Crystal record: Mn2IrCoGe2 (P-6m2)

The starting structure is that of MnCoGe (P6_3/mmc), with half of the Co replaced by Ir in one ordered arrangement.

The DFT code relaxed the cell in PBEsol, with the DFT code's soft PAW datasets, plane waves to 420 eV, Gaussian smearing of 0.1 eV. A copy was also relaxed with the machine-learned potential SevenNet-l3i5.

Computing times, on virtual CPUs of a shared Intel Xeon (Granite Rapids) server
Method | k-points | One run
PBEsol | 10×10×7 | 2.2 min on 2 CPUs
SevenNet-l3i5 | n/a | under 1 s on 1 CPU
One run is the wall time to compute the 6-atom cell from scratch, at fixed geometry with those k-points, plus any analysis of its bands, orbitals and charges, which differs between methods.

The density of states is a broadened average over interpolated bands, and can be 20% or more from the value at the Fermi level itself. The formation energy's elemental references include antiferromagnetic fcc Mn. Bulk Mn2IrCoGe2 was computed with parallel spins. At its relaxed geometry under PBEsol, the lower of two antiparallel starts ends within 15 meV per magnetic atom, so the true order is left open.

data_Mn2IrCoGe2
_symmetry_space_group_name_H-M 'P-6m2'
_symmetry_Int_Tables_number 187
_cell_length_a 4.148
_cell_length_b 4.148
_cell_length_c 5.17
_cell_angle_alpha 90
_cell_angle_beta 90
_cell_angle_gamma 120
loop_
_atom_site_label
_atom_site_fract_x
_atom_site_fract_y
_atom_site_fract_z
Mn1 0.6667 0.3333 0.2594
Co1 0 0 0.5
Ge1 0.3333 0.6667 0.5
Ge2 0 0 0
Ir1 0.3333 0.6667 0

Formation energy (eV/atom): PBEsol gives −0.166, SevenNet-l3i5 gives −0.222
Spin moment per atom (μB): PBEsol gives 0.98
Volume per atom (Å³): PBEsol gives 12.84, SevenNet-l3i5 gives 13.53
Bulk modulus (GPa): PBEsol gives 175
Density of states at E_F (states/eV per atom): PBEsol gives 0.71
Shear modulus (GPa): PBEsol gives 49

It has no band gap in PBEsol, and the states at the Fermi level are mainly Mn d and Co d.

At 0 K, PBEsol finds no imaginary vibration at the zone centre, though SevenNet-l3i5 finds it unstable against strain.